Relaxed structures: K2PdCl4

In K2PdCl4, every K atom was replaced by Rb or Cs. Each began in the structure of K2PdCl4, and the atoms and the lattice relaxed within its symmetry.

K2PdCl4 (P4/mmm), relaxed in LAK (VASP):
{"group": "P4/mmm", "cell": {"a": 7.062, "c": 4.024}, "sites": [["Cl", "4j", 0.2357, 0.2357, 0], ["K", "2e", 0, 0.5, 0.5], ["Pd", "1a", 0, 0, 0]]}

K2PdCl4 (P4/mmm), relaxed in AM05 (SIESTA):
{"group": "P4/mmm", "cell": {"a": 6.973, "c": 4.128}, "sites": [["Cl", "4j", 0.2334, 0.2334, 0], ["K", "2e", 0, 0.5, 0.5], ["Pd", "1a", 0, 0, 0]]}

Rb2PdCl4 (P4/mmm), relaxed in PBEsol (GPAW):
{"group": "P4/mmm", "cell": {"a": 7.144, "c": 4.311}, "sites": [["Cl", "4j", 0.2277, 0.2277, 0], ["Pd", "1a", 0, 0, 0], ["Rb", "2e", 0, 0.5, 0.5]]}

Rb2PdCl4 (P4/mmm), relaxed in LAK (VASP):
{"group": "P4/mmm", "cell": {"a": 7.248, "c": 4.284}, "sites": [["Cl", "4j", 0.23, 0.23, 0], ["Pd", "1a", 0, 0, 0], ["Rb", "2e", 0, 0.5, 0.5]]}

Rb2PdCl4 (P4/mmm), relaxed in AM05 (SIESTA):
{"group": "P4/mmm", "cell": {"a": 7.122, "c": 4.378}, "sites": [["Cl", "4j", 0.2287, 0.2287, 0], ["Pd", "1a", 0, 0, 0], ["Rb", "2e", 0, 0.5, 0.5]]}

Cs2PdCl4 (P4/mmm), relaxed in PBEsol (GPAW):
{"group": "P4/mmm", "cell": {"a": 7.365, "c": 4.607}, "sites": [["Cl", "4j", 0.2209, 0.2209, 0], ["Cs", "2e", 0, 0.5, 0.5], ["Pd", "1a", 0, 0, 0]]}

Cs2PdCl4 (P4/mmm), relaxed in LAK (VASP):
{"group": "P4/mmm", "cell": {"a": 7.536, "c": 4.608}, "sites": [["Cl", "4j", 0.2214, 0.2214, 0], ["Cs", "2e", 0, 0.5, 0.5], ["Pd", "1a", 0, 0, 0]]}

Cs2PdCl4 (P4/mmm), relaxed in AM05 (SIESTA):
{"group": "P4/mmm", "cell": {"a": 7.308, "c": 4.681}, "sites": [["Cl", "4j", 0.2229, 0.2229, 0], ["Cs", "2e", 0, 0.5, 0.5], ["Pd", "1a", 0, 0, 0]]}

Rb2PdCl4 (P4/mmm), held on the lattice of K2PdCl4, relaxed in PBEsol (GPAW) (doubtful):
{"group": "P4/mmm", "cell": {"a": 6.96, "c": 4.061}, "sites": [["Cl", "4j", 0.2332, 0.2332, 0], ["Pd", "1a", 0, 0, 0], ["Rb", "2e", 0, 0.5, 0.5]]}

Rb2PdCl4 (P4/mmm), held on the lattice of K2PdCl4, relaxed in LAK (VASP):
{"group": "P4/mmm", "cell": {"a": 7.062, "c": 4.025}, "sites": [["Cl", "4j", 0.2353, 0.2353, 0], ["Pd", "1a", 0, 0, 0], ["Rb", "2e", 0, 0.5, 0.5]]}

Rb2PdCl4 (P4/mmm), held on the lattice of K2PdCl4, relaxed in AM05 (SIESTA):
{"group": "P4/mmm", "cell": {"a": 6.974, "c": 4.128}, "sites": [["Cl", "4j", 0.2331, 0.2331, 0], ["Pd", "1a", 0, 0, 0], ["Rb", "2e", 0, 0.5, 0.5]]}
